Relaxed structures: Pt2CuAl

The amount of Ag in Pt2CuAl was varied, by putting it in place of one Cu atom in cells of 32 and 16 atoms. In each cell the atoms and the lattice relaxed.

Ag substituting for Cu in Pt2CuAl (P4/mmm), 12.5% Ag, relaxed in PBE (VASP):
{"group": "I4/mmm", "cell": {"a": 8.014, "c": 14.244}, "sites": [["Ag", "2a", 0, 0, 0], ["Al", "8f", 0.25, 0.25, 0.25], ["Al", "8h", 0.2479, 0.2479, 0.5], ["Cu", "2b", 0, 0, 0.5], ["Cu", "4c", 0, 0.5, 0], ["Cu", "4d", 0, 0.5, 0.25], ["Cu", "4e", 0, 0, 0.2505], ["Pt", "16n", 0, 0.2494, 0.3753], ["Pt", "16n", 0, 0.2538, 0.129]]}

Ag substituting for Cu in Pt2CuAl (P4/mmm), 25% Ag, relaxed in PBE (VASP):
{"group": "I4/mmm", "cell": {"a": 8.028, "c": 7.183}, "sites": [["Ag", "2a", 0, 0, 0], ["Al", "8h", 0.2495, 0.2495, 0], ["Cu", "2b", 0, 0, 0.5], ["Cu", "4c", 0, 0.5, 0], ["Pt", "16n", 0, 0.2531, 0.2594]]}
